Tetragonal Fe6CoRh from first principles

This crystal was built from Cr3Rh (Pm-3n) by making a 2 + 2 superlattice of Rh and Co (001) planes, then replacing Cr by Fe.

Structure relaxed by PBEsol in the program GPAW. Also run on that structure: r2SCAN (VASP). Relaxed separately: the machine-learned potential MACE-MPA-0.

Computing times, on virtual CPUs of a shared AMD EPYC server
Method | k-points | One run
PBEsol (GPAW) | 7×7×4 | 6.4 min on 8 CPUs
r2SCAN (VASP) | 7×7×4 | not given
MACE-MPA-0 | n/a | under 1 s on 1 CPU
PBEsol+DMFT (w2dynamics) | 8×8×4 | not given
One run is the wall time to compute the 16-atom cell from scratch, at fixed geometry with those k-points, plus any analysis of its bands, orbitals and charges, which differs between methods. DMFT's k-points and times are for primitive cells, which can have fewer atoms, and one run covers its bands and all the iterations of its loop.

In a related crystal, the spin moment per atom still moved on a denser k-mesh. The density of states is a broadened average over interpolated bands, and can be 20% or more from the value at the Fermi level itself. The spins were started parallel, and another order may lie lower.

data_Fe6CoRh
_symmetry_space_group_name_H-M 'P-4m2'
_symmetry_Int_Tables_number 115
_cell_length_a 4.549
_cell_length_b 4.549
_cell_length_c 9.11
_cell_angle_alpha 90
_cell_angle_beta 90
_cell_angle_gamma 90
loop_
_atom_site_label
_atom_site_fract_x
_atom_site_fract_y
_atom_site_fract_z
Fe1 0.2495 0 0.1192
Fe2 0 0.2513 0.3672
Fe3 0.5 0.5 0.2478
Fe4 0.5 0.5 0
Fe5 0.5 0.5 0.5
Co1 0 0.5 0.124
Rh1 0.5 0 0.3752

Property | PBEsol | MACE-MPA-0 | r2SCAN
Formation energy (eV/atom) | 0.047 | 0.043 | n/a
Spin moment per atom (μB) | 2.18 | n/a | 2.36
Volume per atom (Å³) | 11.78 | 12.13 | n/a
Bulk modulus (GPa) | n/a | 169 | n/a
Density of states within 0.4 eV of E_F (states/eV per atom) | 0.89 | n/a | 0.54

It has no band gap in PBEsol, and the states at the Fermi level are mainly Fe d. Dynamical mean-field theory (PBEsol+DMFT in w2dynamics; U = 7.3 eV and J = 0.88 eV on Co d; U = 6.6 eV and J = 0.82 eV on Fe d; U = 4.5 eV and J = 0.67 eV on Rh d) describes the paramagnet at 600 K. Such results depend on U and J. The paramagnet is a bad metal, in which d electrons of Fe scatter too strongly to form quasiparticles, so it has no mass enhancement. It has unscreened d moments of up to 2.0 μB.

At 0 K, MACE-MPA-0 finds no imaginary vibration in a supercell of 64 atoms. In PBEsol it is unstable against its elements.